Relaxed structures: La2Rh3Au

In La2Rh3Au, one Rh atom in 12 was replaced by Cu or Ag. All runs used one cell of 24 atoms, in which the atoms and the lattice relaxed.

Cu substituting for Rh in La2Rh3Au (R-3m), 1 in 12, relaxed in r2SCAN:
{"group": "C2/m", "cell": {"a": 10.758, "b": 11.155, "c": 7.759, "beta": 90.74}, "sites": [["Au", "4h", 0, 0.2516, 0.5], ["Au", "4i", 0.245, 0, 0.0032], ["Cu", "2a", 0, 0, 0], ["La", "4i", 0.1234, 0.5, 0.3722], ["La", "4i", 0.1288, 0, 0.3835], ["La", "8j", 0.1249, 0.252, 0.1262], ["Rh", "2b", 0, 0.5, 0], ["Rh", "4f", 0.25, 0.25, 0.5], ["Rh", "8j", 0.1191, 0.1255, 0.754], ["Rh", "8j", 0.1264, 0.3757, 0.75]]}

Cu substituting for Rh in La2Rh3Au (R-3m), 1 in 12, relaxed in PBEsol:
{"group": "C2/m", "cell": {"a": 10.676, "b": 11.018, "c": 7.678, "beta": 90.55}, "sites": [["Au", "4h", 0, 0.2515, 0.5], ["Au", "4i", 0.2453, 0, 0.0031], ["Cu", "2a", 0, 0, 0], ["La", "4i", 0.1246, 0.5, 0.374], ["La", "4i", 0.1282, 0, 0.3827], ["La", "8j", 0.1247, 0.2524, 0.1254], ["Rh", "2b", 0, 0.5, 0], ["Rh", "4f", 0.25, 0.25, 0.5], ["Rh", "8j", 0.1199, 0.1254, 0.7535], ["Rh", "8j", 0.1262, 0.3756, 0.7501]]}

Cu substituting for Rh in La2Rh3Au (R-3m), 1 in 12, relaxed in r2SCAN+SOC:
{"group": "C2/m", "cell": {"a": 10.751, "b": 11.148, "c": 7.755, "beta": 90.79}, "sites": [["Au", "4h", 0, 0.2516, 0.5], ["Au", "4i", 0.245, 0, 0.0032], ["Cu", "2a", 0, 0, 0], ["La", "4i", 0.1231, 0.5, 0.3719], ["La", "4i", 0.1284, 0, 0.383], ["La", "8j", 0.1252, 0.2519, 0.1265], ["Rh", "2b", 0, 0.5, 0], ["Rh", "4f", 0.25, 0.25, 0.5], ["Rh", "8j", 0.1194, 0.1255, 0.7539], ["Rh", "8j", 0.1264, 0.3756, 0.7501]]}

Ag substituting for Rh in La2Rh3Au (R-3m), 1 in 12, relaxed in r2SCAN:
{"group": "C2/m", "cell": {"a": 10.895, "b": 11.182, "c": 7.755, "beta": 91.27}, "sites": [["Ag", "2a", 0, 0, 0], ["Au", "4h", 0, 0.2494, 0.5], ["Au", "4i", 0.2489, 0.5, 0.9986], ["La", "4i", 0.1191, 0.5, 0.374], ["La", "4i", 0.1319, 0, 0.389], ["La", "8j", 0.1266, 0.2538, 0.1275], ["Rh", "2b", 0, 0.5, 0], ["Rh", "4f", 0.25, 0.25, 0.5], ["Rh", "8j", 0.1256, 0.375, 0.7493], ["Rh", "8j", 0.1274, 0.126, 0.7485]]}

Ag substituting for Rh in La2Rh3Au (R-3m), 1 in 12, relaxed in PBEsol:
{"group": "C2/m", "cell": {"a": 10.792, "b": 11.041, "c": 7.685, "beta": 91.03}, "sites": [["Ag", "2a", 0, 0, 0], ["Au", "4h", 0, 0.2496, 0.5], ["Au", "4i", 0.2489, 0.5, 0.9989], ["La", "4i", 0.121, 0.5, 0.3761], ["La", "4i", 0.1308, 0, 0.3868], ["La", "8j", 0.126, 0.2542, 0.1269], ["Rh", "2b", 0, 0.5, 0], ["Rh", "4f", 0.25, 0.25, 0.5], ["Rh", "8j", 0.1255, 0.3751, 0.7496], ["Rh", "8j", 0.1272, 0.1259, 0.7483]]}

Ag substituting for Rh in La2Rh3Au (R-3m), 1 in 12, relaxed in r2SCAN+SOC:
{"group": "C2/m", "cell": {"a": 10.881, "b": 11.174, "c": 7.756, "beta": 91.3}, "sites": [["Ag", "2a", 0, 0, 0], ["Au", "4h", 0, 0.2496, 0.5], ["Au", "4i", 0.2488, 0.5, 0.9989], ["La", "4i", 0.1191, 0.5, 0.3739], ["La", "4i", 0.1313, 0, 0.3881], ["La", "8j", 0.1268, 0.2537, 0.1278], ["Rh", "2b", 0, 0.5, 0], ["Rh", "4f", 0.25, 0.25, 0.5], ["Rh", "8j", 0.1257, 0.375, 0.7495], ["Rh", "8j", 0.1273, 0.1259, 0.7483]]}
